MoPtSe2Te2 (Cm)

This crystal was built from ZrPtSe2Te2 (Cm; itself made from PtSe2 by substitution) by replacing Zr by Mo.

We optimised the atoms and lattice with plane-wave r2SCAN+rVV10 in VASP, keeping the symmetry. For comparison we relaxed it with rev-vdW-DF2 (VASP).

Computing times, on virtual CPUs of a shared Intel Xeon server
Method | k-points | One run
r2SCAN+rVV10 (VASP) | 10×7×10 | 3.5 min on 12 CPUs
rev-vdW-DF2 (VASP) | 10×7×10 | 2.5 min on 4 CPUs
mBEEF (VASP) | 10×7×10 | 5.2 min on 4 CPUs
HSE06 (VASP) | 6×4×6 | 23 min on 16 CPUs
One run is the wall time to compute the 6-atom cell from scratch, at fixed geometry with those k-points, plus any analysis of its bands, orbitals and charges, which differs between methods.

A machine-learned potential finds that this structure, once disturbed, distorts and gains at least 41 meV per atom. The density of states is a broadened average over interpolated bands, and can be 20% or more from the value at the Fermi level itself.

The crystal is monoclinic (Cm). Its primitive cell in fractional coordinates:
a, b, c = 3.619, 6.3, 7.211 Å; α, β, γ = 63.93°, 104.53°, 90°
Se 0.137 0.5184 0.2741
Se 0.3581 0.9655 0.7162
Mo 0.5016 0.5645 0.0032
Te 0.8873 0.4395 0.7746
Te 0.6167 0.0547 0.2334
Pt 0.9993 0.9573 0.9986

Formation energy (eV/atom): r2SCAN+rVV10 gives −0.288, rev-vdW-DF2 gives −0.251
Volume per atom (Å³): r2SCAN+rVV10 gives 23.64, rev-vdW-DF2 gives 22.91
Density of states at E_F (states/eV per atom): r2SCAN+rVV10 gives 0.56, rev-vdW-DF2 gives 0.57

It has no band gap in r2SCAN+rVV10.